Relaxed structures: FePtNi6

One point defect at a time was put into FePtNi6: Pt-on-Ni antisite (next to 4 Fe and 8 Ni); Ni vacancy (next to 8 Ni and 4 Pt); Fe-on-Ni antisite (next to 8 Ni and 4 Pt). The perfect cell has 32 atoms. Its lattice was held, and the atoms relaxed.

A neutral Pt-on-Ni antisite (next to 4 Fe and 8 Ni) in FePtNi6 (P4/mmm), 32-atom cell, spin-polarized, relaxed in PBEsol:
{"group": "I4/mmm", "cell": {"a": 7.101, "c": 14.153}, "sites": [["Fe", "8h", 0.2451, 0.2451, 0], ["Ni", "2a", 0, 0, 0], ["Ni", "4c", 0, 0.5, 0], ["Ni", "4d", 0, 0.5, 0.25], ["Ni", "4e", 0, 0, 0.2499], ["Ni", "16n", 0, 0.2489, 0.1199], ["Ni", "16n", 0, 0.2564, 0.3783], ["Pt", "2b", 0, 0, 0.5], ["Pt", "8f", 0.25, 0.25, 0.25]]}

A neutral Ni vacancy (next to 8 Ni and 4 Pt) in FePtNi6 (P4/mmm), 32-atom cell, spin-polarized, relaxed in PBEsol:
{"group": "I4/mmm", "cell": {"a": 7.101, "c": 14.153}, "sites": [["Fe", "8f", 0.25, 0.25, 0.25], ["Ni", "2a", 0, 0, 0], ["Ni", "4c", 0, 0.5, 0], ["Ni", "4d", 0, 0.5, 0.25], ["Ni", "4e", 0, 0, 0.2492], ["Ni", "16n", 0, 0.2499, 0.3691], ["Ni", "16n", 0, 0.2512, 0.1294], ["Pt", "8h", 0.2428, 0.2428, 0.5]]}

A neutral Fe-on-Ni antisite (next to 8 Ni and 4 Pt) in FePtNi6 (P4/mmm), 32-atom cell, spin-polarized, relaxed in PBEsol:
{"group": "I4/mmm", "cell": {"a": 7.101, "c": 14.153}, "sites": [["Fe", "2b", 0, 0, 0.5], ["Fe", "8f", 0.25, 0.25, 0.25], ["Ni", "2a", 0, 0, 0], ["Ni", "4c", 0, 0.5, 0], ["Ni", "4d", 0, 0.5, 0.25], ["Ni", "4e", 0, 0, 0.2496], ["Ni", "16n", 0, 0.2501, 0.1302], ["Ni", "16n", 0, 0.2501, 0.3691], ["Pt", "8h", 0.2493, 0.2493, 0.5]]}
